Relaxed structures: ZrNb3C2N2

The Zr and Nb atoms of ZrNb3C2N2 were arranged in different patterns on the sites that they share. All patterns used one cell of 16 atoms with 8 of these sites, and the atoms and the lattice relaxed.

ZrNb3C2N2 (P-3m1), P-3m1 order with 25% unlike pairs, relaxed in PBEsol (VASP):
{"group": "P-3m1", "cell": {"a": 3.065, "c": 21.69}, "sites": [["C", "1a", 0, 0, 0], ["C", "1b", 0, 0, 0.5], ["C", "2c", 0, 0, 0.246], ["N", "2c", 0, 0, 0.1238], ["N", "2c", 0, 0, 0.3777], ["Nb", "2d", "1/3", "2/3", 0.1877], ["Nb", "2d", "1/3", "2/3", 0.4389], ["Nb", "2d", "1/3", "2/3", 0.9393], ["Zr", "2d", "1/3", "2/3", 0.689]]}

ZrNb3C2N2 (P-3m1), P-3m1 order with 12% unlike pairs, relaxed in r2SCAN (VASP):
{"group": "P-3m1", "cell": {"a": 3.084, "c": 21.922}, "sites": [["C", "1a", 0, 0, 0], ["C", "1b", 0, 0, 0.5], ["C", "2c", 0, 0, 0.2525], ["N", "2c", 0, 0, 0.1304], ["N", "2c", 0, 0, 0.3759], ["Nb", "2d", "1/3", "2/3", 0.1911], ["Nb", "2d", "1/3", "2/3", 0.4394], ["Nb", "2d", "1/3", "2/3", 0.6874], ["Zr", "2d", "1/3", "2/3", 0.9371]]}

ZrNb3C2N2 (P-3m1), P-3m1 order with 12% unlike pairs, relaxed in PBEsol (VASP):
{"group": "P-3m1", "cell": {"a": 3.065, "c": 21.707}, "sites": [["C", "1a", 0, 0, 0], ["C", "1b", 0, 0, 0.5], ["C", "2c", 0, 0, 0.2527], ["N", "2c", 0, 0, 0.1308], ["N", "2c", 0, 0, 0.3761], ["Nb", "2d", "1/3", "2/3", 0.191], ["Nb", "2d", "1/3", "2/3", 0.4392], ["Nb", "2d", "1/3", "2/3", 0.6869], ["Zr", "2d", "1/3", "2/3", 0.9367]]}
